Relaxed structures: Ti3Ni4

In Ti3Ni4, one Ni atom in 16 (14-fold site) was replaced by Sc or Hf. All runs used one cell of 28 atoms, in which the atoms and the lattice relaxed.

Sc substituting for Ni (14-fold site) in Ti3Ni4 (R-3), 1 in 16, relaxed in r2SCAN:
{"group": "R-3", "cell": {"a": 11.213, "c": 10.268}, "sites": [["Ni", "3a", 0, 0, 0], ["Ni", "6c", 0, 0, 0.2607], ["Ni", "18f", 0.0489, 0.2519, 0.4009], ["Ni", "18f", 0.0539, 0.2701, 0.899], ["Sc", "3b", 0, 0, 0.5], ["Ti", "18f", 0.0447, 0.216, 0.1446], ["Ti", "18f", 0.045, 0.236, 0.6568]]}

Sc substituting for Ni (14-fold site) in Ti3Ni4 (R-3), 1 in 16, relaxed in PBEsol:
{"group": "R-3", "cell": {"a": 11.152, "c": 10.198}, "sites": [["Ni", "3a", 0, 0, 0], ["Ni", "6c", 0, 0, 0.2579], ["Ni", "18f", 0.0499, 0.2534, 0.4008], ["Ni", "18f", 0.0536, 0.268, 0.8997], ["Sc", "3b", 0, 0, 0.5], ["Ti", "18f", 0.0451, 0.2176, 0.1452], ["Ti", "18f", 0.0455, 0.2354, 0.6561]]}

Sc substituting for Ni (14-fold site) in Ti3Ni4 (R-3), 1 in 16, relaxed in HSE06:
{"group": "R-3", "cell": {"a": 11.185, "c": 10.307}, "sites": [["Ni", "3a", 0, 0, 0], ["Ni", "6c", 0, 0, 0.2677], ["Ni", "18f", 0.0472, 0.2489, 0.402], ["Ni", "18f", 0.0538, 0.2734, 0.8989], ["Sc", "3b", 0, 0, 0.5], ["Ti", "18f", 0.0441, 0.2145, 0.1455], ["Ti", "18f", 0.045, 0.2377, 0.6599]]}

Sc substituting for Ni (14-fold site) in Ti3Ni4 (R-3), 1 in 16, relaxed in HSE12s:
{"group": "R-3", "cell": {"a": 11.155, "c": 10.296}, "sites": [["Ni", "3a", 0, 0, 0], ["Ni", "6c", 0, 0, 0.2687], ["Ni", "18f", 0.0471, 0.2485, 0.4023], ["Ni", "18f", 0.0538, 0.2737, 0.8989], ["Sc", "3b", 0, 0, 0.5], ["Ti", "18f", 0.044, 0.2138, 0.1452], ["Ti", "18f", 0.0447, 0.238, 0.6601]]}

Hf substituting for Ni (14-fold site) in Ti3Ni4 (R-3), 1 in 16, relaxed in r2SCAN:
{"group": "R-3", "cell": {"a": 11.206, "c": 10.322}, "sites": [["Hf", "3b", 0, 0, 0.5], ["Ni", "3a", 0, 0, 0], ["Ni", "6c", 0, 0, 0.2613], ["Ni", "18f", 0.048, 0.2469, 0.4009], ["Ni", "18f", 0.0538, 0.271, 0.8992], ["Ti", "18f", 0.0447, 0.2383, 0.659], ["Ti", "18f", 0.0451, 0.2153, 0.1444]]}

Hf substituting for Ni (14-fold site) in Ti3Ni4 (R-3), 1 in 16, relaxed in PBEsol:
{"group": "R-3", "cell": {"a": 11.149, "c": 10.219}, "sites": [["Hf", "3b", 0, 0, 0.5], ["Ni", "3a", 0, 0, 0], ["Ni", "6c", 0, 0, 0.2532], ["Ni", "18f", 0.0499, 0.2528, 0.4002], ["Ni", "18f", 0.0531, 0.2657, 0.8999], ["Ti", "18f", 0.0449, 0.2192, 0.1454], ["Ti", "18f", 0.0457, 0.2357, 0.656]]}

Hf substituting for Ni (14-fold site) in Ti3Ni4 (R-3), 1 in 16, relaxed in HSE06:
{"group": "R-3", "cell": {"a": 11.183, "c": 10.364}, "sites": [["Hf", "3b", 0, 0, 0.5], ["Ni", "3a", 0, 0, 0], ["Ni", "6c", 0, 0, 0.2668], ["Ni", "18f", 0.0457, 0.2441, 0.4014], ["Ni", "18f", 0.0537, 0.2739, 0.8988], ["Ti", "18f", 0.0442, 0.2141, 0.1447], ["Ti", "18f", 0.0444, 0.2391, 0.6617]]}

Hf substituting for Ni (14-fold site) in Ti3Ni4 (R-3), 1 in 16, relaxed in HSE12s:
{"group": "R-3", "cell": {"a": 11.153, "c": 10.356}, "sites": [["Hf", "3b", 0, 0, 0.5], ["Ni", "3a", 0, 0, 0], ["Ni", "6c", 0, 0, 0.2678], ["Ni", "18f", 0.0453, 0.2436, 0.4025], ["Ni", "18f", 0.0539, 0.2745, 0.8989], ["Ti", "18f", 0.0439, 0.2393, 0.6621], ["Ti", "18f", 0.044, 0.2131, 0.1443]]}
